Relaxed structures: YZn2Ga2

Films of YZn2Ga2 with (100) faces were cut to different thicknesses. Each has the bulk's composition, and bare surfaces. The in-plane lattice was held at the bulk's, and all atoms relaxed.

The (100) surface of YZn2Ga2 (P4/nmm), 4.1 Å film, relaxed in r2SCAN:
10
Lattice="4.0864 0 0 0 10.7216 0 0 0 15.0293" pbc="T T F"
Zn 0 4.114 6.246
Ga 0 1.49 6.403
Ga 2.043 5.623 6.405
Zn 2.043 0.011 6.64
Y 0 7.849 7
Y 2.043 2.872 8.029
Zn 0 10.711 8.389
Ga 0 5.098 8.624
Ga 2.043 9.231 8.627
Zn 2.043 6.608 8.783

The (100) surface of YZn2Ga2 (P4/nmm), 4.1 Å film, relaxed in PBEsol:
10
Lattice="4.0584 0 0 0 10.6386 0 0 0 15.0293" pbc="T T F"
Zn 0 4.085 6.234
Ga 0 1.436 6.346
Ga 2.029 5.608 6.411
Zn 2.029 10.555 6.583
Y 0 7.821 7.041
Y 2.029 2.817 7.988
Zn 0 0.083 8.446
Ga 0 5.031 8.619
Ga 2.029 9.203 8.683
Zn 2.029 6.554 8.796

The (100) surface of YZn2Ga2 (P4/nmm), 6.1 Å film, relaxed in r2SCAN:
15
Lattice="4.0864 0 0 0 10.7216 0 0 0 17.0587" pbc="T T F"
Ga 2.043 5.557 6.061
Zn 0 4.074 6.294
Y 0 7.73 6.61
Ga 0 1.578 6.838
Zn 2.043 0.157 6.918
Y 2.043 3.128 8.529
Ga 0 5.281 8.529
Zn 2.043 6.521 8.529
Ga 2.043 8.895 8.529
Zn 0 10.339 8.529
Zn 2.043 0.157 10.141
Ga 0 1.578 10.221
Y 0 7.73 10.449
Zn 0 4.074 10.764
Ga 2.043 5.557 10.998

The (100) surface of YZn2Ga2 (P4/nmm), 6.1 Å film, relaxed in PBEsol:
15
Lattice="4.0584 0 0 0 10.6386 0 0 0 17.0587" pbc="T T F"
Ga 2.029 5.53 6.073
Zn 0 4.045 6.298
Y 0 7.687 6.63
Ga 0 1.572 6.848
Zn 2.029 0.134 6.908
Y 2.029 3.095 8.529
Ga 0 5.225 8.529
Zn 2.029 6.461 8.529
Ga 2.029 8.817 8.529
Zn 0 10.261 8.529
Zn 2.029 0.134 10.151
Ga 0 1.572 10.21
Y 0 7.687 10.428
Zn 0 4.045 10.761
Ga 2.029 5.53 10.986

The (100) surface of YZn2Ga2 (P4/nmm), 8.1 Å film, relaxed in r2SCAN:
20
Lattice="4.0864 0 0 0 10.7216 0 0 0 19.088" pbc="T T F"
Zn 0 3.831 6.242
Ga 0 1.287 6.31
Ga 2.043 5.549 6.315
Zn 2.043 10.596 6.508
Y 0 7.983 6.681
Ga 0 5.314 8.269
Y 2.043 2.727 8.374
Ga 2.043 9.166 8.561
Zn 0 10.698 8.558
Zn 2.043 6.724 8.672
Zn 0 3.997 10.416
Zn 2.043 0.024 10.53
Ga 0 1.556 10.527
Y 0 7.995 10.714
Ga 2.043 5.407 10.819
Y 2.043 2.738 12.407
Zn 0 0.126 12.58
Ga 0 5.172 12.773
Zn 2.043 6.891 12.846
Ga 2.043 9.434 12.778

The (100) surface of YZn2Ga2 (P4/nmm), 8.1 Å film, relaxed in PBEsol:
20
Lattice="4.0584 0 0 0 10.6386 0 0 0 19.088" pbc="T T F"
Ga 0 1.282 6.324
Zn 0 3.814 6.278
Ga 2.029 5.521 6.321
Zn 2.029 10.488 6.48
Y 0 7.933 6.698
Ga 0 5.279 8.312
Y 2.029 2.682 8.391
Ga 2.029 9.11 8.56
Zn 0 10.623 8.558
Zn 2.029 6.693 8.664
Zn 0 3.945 10.424
Zn 2.029 0.016 10.53
Ga 0 1.529 10.528
Y 0 7.957 10.697
Ga 2.029 5.36 10.776
Y 2.029 2.706 12.39
Zn 0 0.15 12.608
Ga 0 5.118 12.767
Zn 2.029 6.825 12.81
Ga 2.029 9.357 12.764
